Relaxed structures: Bi2RuFeO6

Biaxial strain was applied to Bi2RuFeO6 in the (100) plane. Positive strain is tensile. Indices refer to the conventional cell of the ordered crystal (Pmm2). On the tetragonal axes of the simpler crystal in which Fe and Ru aren't told apart, (100) is of the type {100}. The atoms and the rest of the lattice relaxed, so that the only stress is the imposed one.

Bi2RuFeO6 (Pmm2), -0.5% biaxial strain in the (100) plane, spin-polarized, relaxed in rev-vdW-DF2 (VASP) (doubtful):
{"group": "Pmm2", "cell": {"a": 3.823, "b": 7.542, "c": 4.608}, "sites": [["Bi", "2h", 0.5, 0.2378, 0.9682], ["Fe", "1a", 0, 0, 0.5148], ["O", "1a", 0, 0, 0.1153], ["O", "1b", 0, 0.5, 0.1317], ["O", "1c", 0.5, 0, 0.6675], ["O", "1d", 0.5, 0.5, 0.6728], ["O", "2g", 0, 0.2497, 0.6671], ["Ru", "1b", 0, 0.5, 0.5433]]}

Bi2RuFeO6 (Pmm2), +0.5% biaxial strain in the (100) plane, spin-polarized, relaxed in rev-vdW-DF2 (VASP) (doubtful):
{"group": "Pmm2", "cell": {"a": 3.789, "b": 7.618, "c": 4.654}, "sites": [["Bi", "2h", 0.5, 0.2363, 0.9651], ["Fe", "1a", 0, 0, 0.5121], ["O", "1a", 0, 0, 0.1158], ["O", "1b", 0, 0.5, 0.1375], ["O", "1c", 0.5, 0, 0.6692], ["O", "1d", 0.5, 0.5, 0.6785], ["O", "2g", 0, 0.2503, 0.6647], ["Ru", "1b", 0, 0.5, 0.5433]]}

Bi2RuFeO6 (Pmm2), +1% biaxial strain in the (100) plane, spin-polarized, relaxed in rev-vdW-DF2 (VASP) (doubtful):
{"group": "Pmm2", "cell": {"a": 3.771, "b": 7.656, "c": 4.677}, "sites": [["Bi", "2h", 0.5, 0.2353, 0.9635], ["Fe", "1a", 0, 0, 0.5102], ["O", "1a", 0, 0, 0.1157], ["O", "1b", 0, 0.5, 0.1409], ["O", "1c", 0.5, 0, 0.6699], ["O", "1d", 0.5, 0.5, 0.6818], ["O", "2g", 0, 0.2505, 0.6634], ["Ru", "1b", 0, 0.5, 0.5436]]}

Bi2RuFeO6 (Pmm2), +1% biaxial strain in the (100) plane, other dimensions held, spin-polarized, relaxed in rev-vdW-DF2 (VASP) (doubtful):
{"group": "Pmm2", "cell": {"a": 3.806, "b": 7.656, "c": 4.677}, "sites": [["Bi", "2h", 0.5, 0.2357, 0.9617], ["Fe", "1a", 0, 0, 0.5111], ["O", "1a", 0, 0, 0.1166], ["O", "1b", 0, 0.5, 0.1424], ["O", "1c", 0.5, 0, 0.6684], ["O", "1d", 0.5, 0.5, 0.6791], ["O", "2g", 0, 0.2506, 0.665], ["Ru", "1b", 0, 0.5, 0.5449]]}
